Relaxed structures: Ni5Si

One point defect at a time was put into Ni5Si: Ni vacancy (site 2 of 3); Ni vacancy (site 3 of 3); N interstitial. The perfect cell has 36 atoms. Its lattice was held, and the atoms relaxed.

A neutral Ni vacancy (site 2 of 3) in Ni5Si (Cmmm), 36-atom cell, spin-polarized, relaxed in PBEsol:
{"group": "Amm2", "cell": {"a": 6.954, "b": 10.49, "c": 10.22}, "sites": [["Ni", "2a", 0, 0, 0.0018], ["Ni", "2a", 0, 0, 0.3343], ["Ni", "2b", 0.5, 0, 0.3342], ["Ni", "2b", 0.5, 0, 0.6675], ["Ni", "2b", 0.5, 0, 0.9981], ["Ni", "4c", 0.2468, 0, 0.4994], ["Ni", "4c", 0.2498, 0, 0.1697], ["Ni", "4d", 0, 0.1574, 0.8304], ["Ni", "4d", 0, 0.1661, 0.4993], ["Ni", "4d", 0, 0.1694, 0.1699], ["Ni", "4e", 0.5, 0.1661, 0.4994], ["Ni", "4e", 0.5, 0.1666, 0.1673], ["Ni", "4e", 0.5, 0.1673, 0.8331], ["Ni", "8f", 0.2479, 0.1638, 0.669], ["Ni", "8f", 0.2487, 0.1677, 0.9968], ["Si", "4c", 0.2498, 0, 0.8324], ["Si", "8f", 0.2494, 0.1671, 0.3329]]}

A neutral Ni vacancy (site 2 of 3) in Ni5Si (Cmmm), 36-atom cell, spin-polarized, relaxed in r2SCAN (doubtful):
{"group": "Amm2", "cell": {"a": 6.968, "b": 10.528, "c": 10.255}, "sites": [["Ni", "2a", 0, 0, 0.0009], ["Ni", "2a", 0, 0, 0.3344], ["Ni", "2b", 0.5, 0, 0.3343], ["Ni", "2b", 0.5, 0, 0.6678], ["Ni", "2b", 0.5, 0, 0.9975], ["Ni", "4c", 0.2467, 0, 0.4988], ["Ni", "4c", 0.2503, 0, 0.1704], ["Ni", "4d", 0, 0.1577, 0.83], ["Ni", "4d", 0, 0.1671, 0.4989], ["Ni", "4d", 0, 0.1689, 0.1699], ["Ni", "4e", 0.5, 0.166, 0.4989], ["Ni", "4e", 0.5, 0.1665, 0.1679], ["Ni", "4e", 0.5, 0.1675, 0.8332], ["Ni", "8f", 0.2483, 0.1639, 0.6694], ["Ni", "8f", 0.249, 0.1675, 0.9963], ["Si", "4c", 0.2498, 0, 0.8326], ["Si", "8f", 0.2488, 0.1678, 0.3333]]}

A neutral Ni vacancy (site 3 of 3) in Ni5Si (Cmmm), 36-atom cell, spin-polarized, relaxed in PBEsol:
{"group": "Amm2", "cell": {"a": 6.954, "b": 10.49, "c": 10.22}, "sites": [["Ni", "2a", 0, 0, 0.1675], ["Ni", "2b", 0.5, 0, 0.1809], ["Ni", "2b", 0.5, 0, 0.4898], ["Ni", "4c", 0.2255, 0, 0.3425], ["Ni", "4c", 0.248, 0, 0.6603], ["Ni", "4c", 0.2513, 0, 0.001], ["Ni", "4d", 0, 0.1656, 0.9971], ["Ni", "4d", 0, 0.1658, 0.6667], ["Ni", "4e", 0.5, 0.1629, 0.9991], ["Ni", "4e", 0.5, 0.1666, 0.6659], ["Ni", "8f", 0.2487, 0.1696, 0.4982], ["Ni", "8f", 0.2495, 0.1654, 0.171], ["Ni", "8f", 0.2518, 0.1633, 0.832], ["Si", "2a", 0, 0, 0.8302], ["Si", "2b", 0.5, 0, 0.8276], ["Si", "4d", 0, 0.1708, 0.3341], ["Si", "4e", 0.5, 0.1692, 0.3344]]}

A neutral Ni vacancy (site 3 of 3) in Ni5Si (Cmmm), 36-atom cell, spin-polarized, relaxed in r2SCAN (doubtful):
{"group": "Amm2", "cell": {"a": 6.968, "b": 10.528, "c": 10.255}, "sites": [["Ni", "2a", 0, 0, 0.1694], ["Ni", "2b", 0.5, 0, 0.1772], ["Ni", "2b", 0.5, 0, 0.4918], ["Ni", "4c", 0.2326, 0, 0.34], ["Ni", "4c", 0.2481, 0, 0.6628], ["Ni", "4c", 0.2517, 0, 0.9999], ["Ni", "4d", 0, 0.1659, 0.6677], ["Ni", "4d", 0, 0.1663, 0.9966], ["Ni", "4e", 0.5, 0.1643, 0.9976], ["Ni", "4e", 0.5, 0.1665, 0.6679], ["Ni", "8f", 0.2484, 0.1679, 0.4983], ["Ni", "8f", 0.2494, 0.1657, 0.1701], ["Ni", "8f", 0.2511, 0.1646, 0.8324], ["Si", "2a", 0, 0, 0.8309], ["Si", "2b", 0.5, 0, 0.8287], ["Si", "4d", 0, 0.1689, 0.3344], ["Si", "4e", 0.5, 0.1674, 0.3338]]}

A neutral N interstitial in Ni5Si (Cmmm), 36-atom cell, spin-polarized, relaxed in PBEsol:
{"group": "Amm2", "cell": {"a": 6.954, "b": 10.49, "c": 10.22}, "sites": [["N", "2a", 0, 0, 0.1559], ["Ni", "2a", 0, 0, 0.3368], ["Ni", "2a", 0, 0, 0.6708], ["Ni", "2a", 0, 0, 0.9816], ["Ni", "2b", 0.5, 0, 0.338], ["Ni", "2b", 0.5, 0, 0.6659], ["Ni", "2b", 0.5, 0, 0.9986], ["Ni", "4c", 0.249, 0, 0.4987], ["Ni", "4c", 0.2596, 0, 0.1731], ["Ni", "4d", 0, 0.1657, 0.4995], ["Ni", "4d", 0, 0.1707, 0.1665], ["Ni", "4d", 0, 0.1714, 0.8315], ["Ni", "4e", 0.5, 0.1647, 0.8329], ["Ni", "4e", 0.5, 0.1673, 0.5014], ["Ni", "4e", 0.5, 0.1674, 0.17], ["Ni", "8f", 0.2505, 0.1662, 0.6694], ["Ni", "8f", 0.2529, 0.1682, 0.9957], ["Si", "4c", 0.2552, 0, 0.8302], ["Si", "8f", 0.2568, 0.1706, 0.3385]]}

A neutral N interstitial in Ni5Si (Cmmm), 36-atom cell, spin-polarized, relaxed in r2SCAN (doubtful):
{"group": "Amm2", "cell": {"a": 6.968, "b": 10.528, "c": 10.255}, "sites": [["N", "2a", 0, 0, 0.1539], ["Ni", "2a", 0, 0, 0.336], ["Ni", "2a", 0, 0, 0.6723], ["Ni", "2a", 0, 0, 0.9799], ["Ni", "2b", 0.5, 0, 0.338], ["Ni", "2b", 0.5, 0, 0.667], ["Ni", "2b", 0.5, 0, 0.9977], ["Ni", "4c", 0.249, 0, 0.4989], ["Ni", "4c", 0.2595, 0, 0.1735], ["Ni", "4d", 0, 0.1649, 0.4998], ["Ni", "4d", 0, 0.1706, 0.1665], ["Ni", "4d", 0, 0.1723, 0.8315], ["Ni", "4e", 0.5, 0.1658, 0.833], ["Ni", "4e", 0.5, 0.167, 0.5017], ["Ni", "4e", 0.5, 0.1674, 0.1696], ["Ni", "8f", 0.2507, 0.1661, 0.6705], ["Ni", "8f", 0.2526, 0.1686, 0.9946], ["Si", "4c", 0.2558, 0, 0.8309], ["Si", "8f", 0.2566, 0.1688, 0.3383]]}
